Orthorhombic CsSnI2Br from first principles

This crystal was derived from CsPbI2Br (P21/m) by replacing Pb by Sn.

How was it computed?
Structure relaxed by PBE in the program GPAW. Also run on that structure: the hybrid PBE0 (VASP) and SCAN (VASP). Relaxed separately: the machine-learned potential PET-OMAD-S.

Computing times, on virtual CPUs of a shared server
Method | k-points | One run
PBE (GPAW) | 5×4×3 | 78 s on 2 CPUs
SCAN (VASP) | 5×4×3 | not given
PBE0 (VASP) | 3×3×2 | not given
PET-OMAD-S | n/a | under 1 s on 1 CPU
One run is the wall time to compute the 5-atom cell from scratch, at fixed geometry with those k-points, plus any analysis of its bands, orbitals and charges, which differs between methods.

A machine-learned potential finds that this structure, once disturbed, distorts and gains at least 35 meV per atom. The PBE0 k-mesh misses a band edge, which was reached by a step of 0.50 eV along the PBE bands. Spin-orbit coupling is left out of the properties listed below, though the crystal holds I. The formation energy's elemental references include the Br2 molecule and the I2 molecule. In PBE, the valence edge lies off the points of symmetry and was only roughly located, which at times puts the hole mass 10% or more off.

What does the calculation predict?
Property | Method and value
Band gap (eV) | PBE gives 1.61, PBE0 gives 2.97, SCAN gives 1.85
Formation energy (eV/atom) | PBE gives −1.126, PET-OMAD-S gives −1.137
Volume per atom (Å³) | PBE gives 45.80, PET-OMAD-S gives 41.97
Harmonic-mean hole mass (m_e) | PBE gives 0.34, SCAN gives 0.35
Highest TO phonon at Γ (cm⁻¹) | PBE gives 105, PET-OMAD-S gives 113

In PBE the gap is indirect; the valence edge is mainly I p, Sn s and Br p; the conduction edge is mainly Sn p.

What is known of its stability?
At 0 K, PBE finds it unstable, with imaginary vibration at the zone centre (down to 61i cm⁻¹).

Where are the atoms?
The crystal is orthorhombic (Pmmm). Its primitive cell in extended XYZ format, in Å:
5
Lattice="-4.6518 0 -0.0862 0.1082 0 -5.8364 0 -8.4315 0" pbc="T T T"
Br -2.272 0 -2.961
I 0 -2.254 0
I 0 -6.178 0
Cs -2.272 -4.216 -2.961
Sn -2.326 0 -0.043

Sn has 2 Br at 2.92 and 4 I at 3.24 Å.